Relaxed structures: LaSi2TaO8

Films of LaSi2TaO8 with (100) faces were cut to different thicknesses. Each has the bulk's composition, and bare surfaces. The in-plane lattice was held at the bulk's, and all atoms relaxed.

LaSi2TaO8 (I-4m2), relaxed in PBEsol (GPAW):
{"group": "I-4m2", "cell": {"a": 6.882, "c": 5.998}, "sites": [["La", "2a", 0, 0, 0], ["O", "8i", 0, 0.1988, 0.3407], ["O", "8i", 0, 0.3332, 0.9458], ["Si", "2b", 0, 0, 0.5], ["Si", "2d", 0, 0.5, 0.75], ["Ta", "2c", 0, 0.5, 0.25]]}

The (100) surface of LaSi2TaO8 (I-4m2), 3.4 Å film, relaxed in PBEsol (GPAW):
12
Lattice="6.8822 0 0 0 5.9978 0 0 0 15.7257" pbc="T T F"
O 3.441 5.05 6.56
O 0 5.705 6.657
Si 3.441 0.009 7.863
O 2.059 1.024 7.863
O 4.823 1.024 7.863
Ta 0 1.184 7.863
La 3.441 3.18 7.863
O 1.133 3.291 7.863
O 5.75 3.291 7.863
Si 0 4.472 7.863
O 0 5.705 9.068
O 3.441 5.05 9.166

The (100) surface of LaSi2TaO8 (I-4m2), 6.9 Å film, relaxed in PBEsol (GPAW):
24
Lattice="6.8822 0 0 0 5.9978 0 0 0 19.1576" pbc="T T F"
O 0 5.919 6.555
O 3.441 5.016 6.827
O 1.132 3.249 7.374
O 5.75 3.249 7.374
Si 0 4.501 7.485
Ta 0 1.438 7.85
La 3.441 3.053 7.945
Si 3.441 0.038 8.046
O 2.082 1.012 8.044
O 4.8 1.012 8.044
O 0 5.45 8.861
O 3.441 5.049 9.444
O 0 2.05 9.714
O 3.441 2.451 10.296
Si 0 3.037 11.112
O 1.359 4.011 11.113
O 5.523 4.011 11.113
La 0 0.054 11.212
Ta 3.441 4.437 11.307
Si 3.441 1.502 11.672
O 2.309 0.25 11.784
O 4.574 0.25 11.784
O 0 2.017 12.33
O 3.441 2.92 12.603

The (100) surface of LaSi2TaO8 (I-4m2), 10.3 Å film, relaxed in PBEsol (GPAW):
36
Lattice="6.8822 0 0 0 5.9978 0 0 0 22.5896" pbc="T T F"
O 0 5.945 6.658
O 3.441 5.135 6.77
O 1.121 3.267 7.482
O 5.761 3.267 7.482
Si 0 4.515 7.575
La 3.441 3.096 7.767
Ta 0 1.426 7.992
Si 3.441 0.066 8.07
O 2.069 1.037 8.108
O 4.813 1.037 8.108
O 0 5.443 8.952
O 3.441 4.995 9.358
O 0 1.987 9.924
O 3.441 2.652 10.121
O 2.269 0.337 11.295
O 4.613 0.337 11.295
Si 3.441 1.489 11.295
Si 0 2.948 11.295
O 1.356 3.884 11.295
O 5.526 3.884 11.295
Ta 3.441 4.448 11.295
La 0 5.895 11.295
O 3.441 2.652 12.469
O 0 1.987 12.666
O 3.441 4.995 13.231
O 0 5.443 13.638
Si 3.441 0.066 14.52
O 2.069 1.037 14.481
O 4.813 1.037 14.481
Ta 0 1.426 14.598
La 3.441 3.096 14.822
Si 0 4.515 15.015
O 1.121 3.267 15.108
O 5.761 3.267 15.108
O 3.441 5.135 15.82
O 0 5.945 15.931
